PdCo2F6 (Cmce)

The starting structure is that of Pb2PdF6 (Cmce), with Pb replaced by Co.

Method
VASP relaxed the atoms and the lattice in PBE+U, with PBE PAW potentials (F, Co, Pd), a 520 eV cutoff, Gaussian smearing of 0.05 eV, U = 3.32 eV on Co d and 4×4×5 k-points along the computed cell's own vectors. r2SCAN was run once at that geometry, with no U, from the same starting spins. The spins are collinear and spin–orbit coupling is left out, so no moment has an orbital part. An atom's moment is the part within a sphere round it, so the atoms' moments needn't add up to the cell's. In a test, such moments on V to Ni lay typically 0.2 to 0.4 μB from measured ordered moments. In a test, a search of spin orders like the one below ended with antiparallel spins for three in four known antiferromagnets, and with parallel ones for seven in eight ferromagnets.

Computing times, on virtual CPUs of a shared server
Method | k-points | Work | Runs | Total CPU time
PBE+U (VASP) | 4×4×5 | 1 cell of 18 atoms, relaxed | 7 | 4.9 h
r2SCAN (VASP) | 4×4×5 | 1 cell of 18 atoms, fixed geometry | 1 | 2.7 h
A total includes any relaxation, mostly from another method's geometry, and further runs for band edges, spin states, other properties or references, whose cells and meshes can differ.

A machine-learned potential finds that the relaxed structure, once disturbed, distorts and gains about 46 meV per atom or more. The PBE+U formation energy is against the pure elements, each relaxed by the same method but with no U on Co. It includes the fitted corrections of Wang et al. (2021) that the Materials Project uses: −0.462 eV for each F and −1.638 eV for each Co. In a test on known compounds, such values lay typically 0.05 eV per atom from measured enthalpies, and over 0.18 in one case of ten. It doesn't show whether the crystal is stable against other compounds.

Structure
The crystal is orthorhombic (Cmce). Its 18-atom cell in extended XYZ format, in Å:
18
Lattice="7.7363 -2.9071 0 7.7363 2.9071 0 0 0 5.0063" pbc="T T T"
F 3.868 0.937 3.755
F 11.604 -0.937 1.252
F 3.868 -0.937 1.252
F 11.604 0.937 3.755
F 9.182 -0.842 3.626
F 6.291 0.842 1.38
F 6.291 -2.065 1.123
F 6.291 2.065 3.883
F 9.182 2.065 3.883
F 9.182 -2.065 1.123
F 9.182 0.842 1.38
F 6.291 -0.842 3.626
Co 12.848 0 2.503
Co 2.624 0 2.503
Co 10.361 0 0
Co 5.112 0 0
Pd 7.736 0 2.503
Pd 0 0 0

Spin moments in μB, in the same order of atoms:
PBE+U: 0.00 0.00 0.00 0.00 −0.02 −0.02 0.02 0.02 0.02 0.02 −0.02 −0.02 2.78 2.78 −2.78 −2.78 −0.03 0.03
r2SCAN: 0.00 0.00 0.00 0.00 −0.03 −0.03 0.03 0.03 0.03 0.03 −0.03 −0.03 2.75 2.75 −2.75 −2.75 −0.03 0.03

Results
Net spin moment of the 18-atom cell: PBE+U gives 0.00 μB, r2SCAN gives 0.00 μB
Formation energy: PBE+U gives −1.978 eV/atom
Volume: PBE+U gives 12.51 Å³ per atom

In PBE+U the state given has antiparallel spins that cancel, and a gap at the computed k-points. Its spins started with sizes of 4 μB on Co. The crystal was first relaxed from a start with parallel spins, and two other patterns of signs were then tried at that geometry. The lower lay 14 meV per atom of Co below the first state, so it was relaxed in its turn and is the one given. The first had parallel spins, with a net moment of 12.00 μB for this cell. An order that wasn't tried may lie lower. The relaxation kept the symmetry of the atoms and their starting spins. Any distortions of under 0.02 Å were then averaged out.